Relaxed structures: Ba3HfZr2O9

Shear strain was applied to Ba3HfZr2O9 between [100] and [001]. The strain is the decrease of the right angle between them, in hundredths of a radian. Indices refer to the conventional cell of the ordered crystal (Cmmm). On the cubic axes of the simpler crystal in which Zr and Hf aren't told apart, [001] is of the type <100> and [100] is of the type <110>. Only the atoms relaxed in the strained cells.

Ba3HfZr2O9 (Cmmm), +1.2% shear strain between [100] and [001], relaxed in PBEsol (Quantum ESPRESSO):
{"group": "C2/m", "cell": {"a": 5.908, "b": 17.723, "c": 4.177, "beta": 90.69}, "sites": [["Ba", "2d", 0, 0.5, 0.5], ["Ba", "4h", 0, 0.1666, 0.5], ["Hf", "2a", 0, 0, 0], ["O", "2c", 0, 0, 0.5], ["O", "4e", 0.25, 0.25, 0], ["O", "4h", 0, 0.3337, 0.5], ["O", "8j", 0.2489, 0.0829, 0.0001], ["Zr", "4g", 0, 0.3337, 0]]}

Ba3HfZr2O9 (Cmmm), +2.4% shear strain between [100] and [001], relaxed in PBEsol (Quantum ESPRESSO):
{"group": "C2/m", "cell": {"a": 5.908, "b": 17.723, "c": 4.177, "beta": 91.38}, "sites": [["Ba", "2d", 0, 0.5, 0.5], ["Ba", "4h", 0, 0.1666, 0.5], ["Hf", "2a", 0, 0, 0], ["O", "2c", 0, 0, 0.5], ["O", "4e", 0.25, 0.25, 0], ["O", "4h", 0, 0.3337, 0.5], ["O", "8j", 0.2489, 0.0829, 0.0003], ["Zr", "4g", 0, 0.3337, 0]]}

Ba3HfZr2O9 (Cmmm), +3.6% shear strain between [100] and [001], relaxed in PBEsol (Quantum ESPRESSO):
{"group": "C2/m", "cell": {"a": 5.909, "b": 17.723, "c": 4.178, "beta": 92.06}, "sites": [["Ba", "2d", 0, 0.5, 0.5], ["Ba", "4h", 0, 0.1666, 0.5], ["Hf", "2a", 0, 0, 0], ["O", "2c", 0, 0, 0.5], ["O", "4e", 0.25, 0.25, 0], ["O", "4h", 0, 0.3337, 0.5], ["O", "8j", 0.2489, 0.0829, 0.0004], ["Zr", "4g", 0, 0.3337, 0]]}
